Relaxed structures: Sb6S2Se2Te5

The amount of As in Sb6S2Se2Te5 was varied, by putting it in place of one Se atom in cells of 45 and 30 atoms. In each cell the atoms and the lattice relaxed.

Sb6S2Se2Te5 (C2/m), relaxed in HSE06+D3(BJ):
{"group": "C2/m", "cell": {"a": 21.08, "b": 4.075, "c": 10.101, "beta": 104.35}, "sites": [["S", "4i", 0.2386, 0, 0.6734], ["Sb", "4i", 0.0323, 0, 0.8], ["Sb", "4i", 0.1409, 0.5, 0.1883], ["Sb", "4i", 0.2033, 0.5, 0.8135], ["Se", "4i", 0.1654, 0, 0.9879], ["Te", "2b", 0, 0.5, 0], ["Te", "4i", 0.0721, 0.5, 0.6258], ["Te", "4i", 0.1061, 0, 0.3662]]}

As substituting for Se in Sb6S2Se2Te5 (C2/m), 16.7% As, relaxed in r2SCAN+D3(BJ):
45
Lattice="-2.4825 0 10.1186 -10.6909 -6.2171 0.1187 10.6909 -6.2171 -0.1187" pbc="T T T"
Se 7.134 -6.279 -0.031
Se -3.557 -8.227 0.088
As -3.565 -4.145 0.137
Sb 5.955 -8.427 1.616
Sb -4.736 -6.08 1.735
Sb 2.542 -10.362 1.834
Sb 2.571 -6.179 1.933
Sb 9.497 -6.227 1.875
Sb -1.189 -4.145 1.914
Sb 5.789 -4.145 1.933
Sb 2.571 -2.11 1.933
Sb -1.194 -8.279 1.994
S -5.867 -4.145 3.213
S 4.738 -6.037 3.25
S -5.953 -8.469 3.369
Te 1.382 -8.295 3.625
Te 1.319 -4.145 3.639
Te -9.309 -6.211 3.744
Te -2.454 -6.19 3.672
Te -2.454 -2.1 3.672
Te -2.452 -10.362 3.769
Te -0.031 -10.362 6.36
Te -0.03 -6.221 6.393
Te 6.821 -6.21 6.365
Te -0.03 -2.069 6.393
Te -3.87 -8.296 6.484
Te -3.851 -4.145 6.487
S 3.422 -8.322 6.884
S 3.399 -4.145 6.881
S -7.269 -6.184 7.002
Sb -1.294 -8.312 8.074
Sb -1.35 -4.145 8.078
Sb -5.033 -10.362 8.242
Sb -11.985 -6.194 8.193
Sb -5.02 -6.225 8.295
Sb 2.321 -6.214 8.291
Sb -5.02 -2.064 8.295
Sb -8.37 -8.292 8.41
Sb -8.296 -4.145 8.403
Se 1.074 -8.283 9.978
Se 1.092 -4.145 9.993
Te -2.481 -10.362 10.109
Se -9.617 -6.223 10.097
Te -2.465 -6.229 10.112
Te -2.465 -2.06 10.112

As substituting for Se in Sb6S2Se2Te5 (C2/m), 16.7% As, relaxed in rVV10:
45
Lattice="-2.5582 0 10.0898 -10.949 -6.3715 0.135 10.949 -6.3715 -0.135" pbc="T T T"
Se 7.312 -6.431 -0.025
Se -3.637 -8.435 0.11
As -3.649 -4.248 0.16
Sb 6.09 -8.631 1.646
Sb -4.859 -6.236 1.781
Sb 2.61 -10.619 1.901
Sb 9.737 -6.382 1.89
Sb 5.922 -4.248 1.932
Sb -1.212 -8.485 2.025
Sb 2.64 -6.338 1.971
Sb -1.202 -4.248 1.987
Sb 2.64 -2.157 1.971
S 4.861 -6.196 3.286
S -6.015 -4.248 3.294
S -6.088 -8.671 3.421
Te 1.424 -8.498 3.7
Te -2.518 -6.353 3.739
Te 1.372 -4.248 3.713
Te -2.518 -2.142 3.739
Te -2.506 -10.619 3.809
Te -9.525 -6.369 3.835
Te 6.964 -6.362 6.248
Te -0.052 -10.619 6.286
Te -0.044 -6.376 6.31
Te -0.044 -2.119 6.31
Te -3.985 -8.505 6.383
Te -3.972 -4.248 6.38
S 3.485 -8.513 6.78
S 3.468 -4.248 6.776
S -7.464 -6.354 6.915
Sb -1.354 -8.513 8.018
Sb -1.406 -4.248 8.019
Sb -5.18 -10.619 8.172
Sb -12.303 -6.353 8.153
Sb -5.165 -6.386 8.205
Sb 2.37 -6.372 8.208
Sb -5.165 -2.11 8.205
Sb -8.579 -8.495 8.343
Sb -8.509 -4.248 8.362
Se 1.082 -8.493 9.931
Se 1.093 -4.248 9.948
Te -2.557 -10.619 10.084
Se -9.867 -6.374 10.066
Te -2.545 -6.376 10.083
Te -2.545 -2.12 10.083

As substituting for Se in Sb6S2Se2Te5 (C2/m), 16.7% As, relaxed in HSE06+D3(BJ):
45
Lattice="-2.4357 0 9.742 -10.5473 -6.1023 0.1 10.5473 -6.1023 -0.1" pbc="T T T"
Se 7.032 -6.143 0.005
Se -3.515 -8.096 0.105
As -3.513 -4.068 0.136
Sb 5.855 -8.255 1.627
Sb -4.692 -5.983 1.727
Sb 2.506 -10.171 1.801
Sb 2.538 -6.073 1.887
Sb 9.357 -6.111 1.857
Sb -1.186 -4.068 1.882
Sb 5.714 -4.068 1.909
Sb 2.538 -2.063 1.887
Sb -1.191 -8.128 1.957
S 4.669 -5.953 3.233
S -5.809 -4.068 3.195
S -5.878 -8.285 3.333
Te 1.349 -8.142 3.573
Te -2.434 -6.079 3.637
Te 1.305 -4.068 3.584
Te -2.434 -2.057 3.637
Te -2.434 -10.171 3.717
Te -9.198 -6.097 3.673
Te 0.005 -10.171 6.037
Te -0.008 -6.103 6.056
Te 6.758 -6.101 6.057
Te -0.008 -2.033 6.056
Te -3.789 -8.138 6.157
Te -3.783 -4.068 6.172
S 3.407 -8.166 6.529
S 3.382 -4.068 6.519
S -7.14 -6.073 6.629
Sb -1.26 -8.157 7.734
Sb -11.808 -6.082 7.834
Sb -1.301 -4.068 7.755
Sb -4.947 -10.171 7.905
Sb 2.312 -6.097 7.92
Sb -8.235 -8.142 8.02
Sb -4.939 -6.105 7.961
Sb -8.165 -4.068 8.028
Sb -4.939 -2.031 7.961
Se 1.076 -8.13 9.601
Se 1.088 -4.068 9.604
Te -2.436 -10.171 9.73
Se -9.472 -6.108 9.701
Te -2.417 -6.115 9.739
Te -2.417 -2.021 9.739

As substituting for Se in Sb6S2Se2Te5 (C2/m), 25% As, relaxed in r2SCAN+D3(BJ) (doubtful):
30
Lattice="0.001 8.3712 -0.0159 2.4337 0.0184 -10.1037 -10.6559 -2.0943 0.0774" pbc="T T T"
As -1.087 -0.048 -9.983
Te -8.16 4.189 -10.03
Se -1.137 4.249 -10.017
Sb -2.263 6.525 -8.354
Sb -5.71 -0.003 -8.264
Sb 1.217 0.033 -8.23
Sb -2.398 2.121 -8.179
Sb 1.214 4.224 -8.134
Sb -5.631 4.118 -7.927
S -3.39 0.091 -6.912
S -3.479 3.84 -6.68
Te -6.933 2.05 -6.398
Te 0.005 2.104 -6.409
Te -6.747 6.274 -6.393
Te 0.003 6.346 -6.447
Te -8.212 4.186 -3.7
Te -1.314 4.206 -3.681
Te -8.23 -0.043 -3.648
Te -1.459 -0.022 -3.6
S -4.751 2.288 -3.224
S -4.756 6.142 -3.112
Sb -9.512 2.103 -2.051
Sb -2.552 2.195 -1.984
Sb -9.554 6.289 -1.989
Sb -5.799 4.204 -1.883
Sb -2.562 6.333 -1.653
Sb -5.933 -0.033 -1.603
Se -7.116 6.408 -0.103
Se -7.073 1.963 -0.017
Te -0.003 2.097 -0.028

As substituting for Se in Sb6S2Se2Te5 (C2/m), 25% As, relaxed in rVV10:
30
Lattice="-0.0039 8.5403 -0.0156 2.5368 0.0171 -10.0684 -10.9409 -2.1303 0.1169" pbc="T T T"
Te -8.354 4.274 -9.955
As -1.073 -0.051 -9.942
Se -1.132 4.325 -9.943
Sb -2.309 6.633 -8.295
Sb -5.815 0.005 -8.134
Sb 1.305 0.035 -8.115
Sb -2.453 2.181 -8.089
Sb 1.296 4.299 -8.049
Sb -5.757 4.227 -7.871
S -3.471 0.084 -6.79
S -3.539 3.988 -6.61
Te -7.055 2.105 -6.265
Te 0.037 2.142 -6.292
Te -6.91 6.411 -6.256
Te 0.025 6.459 -6.343
Te -1.365 4.286 -3.755
Te -8.438 -0.032 -3.671
Te -1.483 -0.026 -3.669
Te -8.431 4.274 -3.705
S -4.892 2.268 -3.243
S -4.882 6.285 -3.171
Sb -9.78 2.152 -2.03
Sb -2.619 2.226 -2.022
Sb -9.802 6.419 -1.971
Sb -5.948 4.299 -1.884
Sb -2.645 6.474 -1.704
Sb -6.054 -0.005 -1.629
Se -7.304 6.504 -0.074
Se -7.267 2.033 -0.009
Te -0.004 2.133 -0.022

As substituting for Se in Sb6S2Se2Te5 (C2/m), 25% As, relaxed in HSE06+D3(BJ):
30
Lattice="-0.0088 8.1516 -0.0133 2.4241 0.0126 -9.7362 -10.5258 -2.0269 0.0948" pbc="T T T"
As -1.061 -0.01 -9.616
Te -8.052 4.081 -9.634
Se -1.107 4.11 -9.63
Sb -2.256 6.32 -8.014
Sb -5.622 0 -7.887
Sb 1.195 0.032 -7.88
Sb -2.365 2.079 -7.813
Sb 1.214 4.101 -7.788
Sb -5.558 4.052 -7.657
S -3.366 0.069 -6.532
S -3.432 3.823 -6.356
Te -6.816 2.005 -6.074
Te 0.001 2.035 -6.055
Te -6.697 6.129 -6.059
Te -0.006 6.16 -6.106
Te -8.103 -0.022 -3.596
Te -1.393 -0.033 -3.557
Te -8.095 4.09 -3.645
Te -1.315 4.104 -3.623
S -4.704 2.121 -3.162
S -4.672 6.011 -3.112
Sb -9.4 2.064 -1.978
Sb -2.511 2.099 -1.904
Sb -9.409 6.129 -1.921
Sb -5.742 4.112 -1.836
Sb -5.821 0.033 -1.612
Sb -2.54 6.173 -1.641
Se -7.026 6.178 -0.076
Se -6.998 1.972 -0.026
Te -0.001 2.041 -0.031
